Relaxed structures: GaAl2Sb3

In GaAl2Sb3, every Al atom was replaced by B or In. Each began in the structure of GaAl2Sb3, and the atoms and the lattice relaxed within its symmetry.

GaB2Sb3 (Cc), relaxed in PBEsol (VASP):
{"group": "Cc", "cell": {"a": 6.754, "b": 11.741, "c": 6.705, "beta": 108.87}, "sites": [["B", "4a", 0.4156, 0.0842, 0.5011], ["B", "4a", 0.4178, 0.2403, 0.0015], ["Ga", "4a", 0.4155, 0.4161, 0.4967], ["Sb", "4a", 0.0105, 0.4213, 0.3634], ["Sb", "4a", 0.0545, 0.2661, 0.8674], ["Sb", "4a", 0.0628, 0.1046, 0.3988]]}
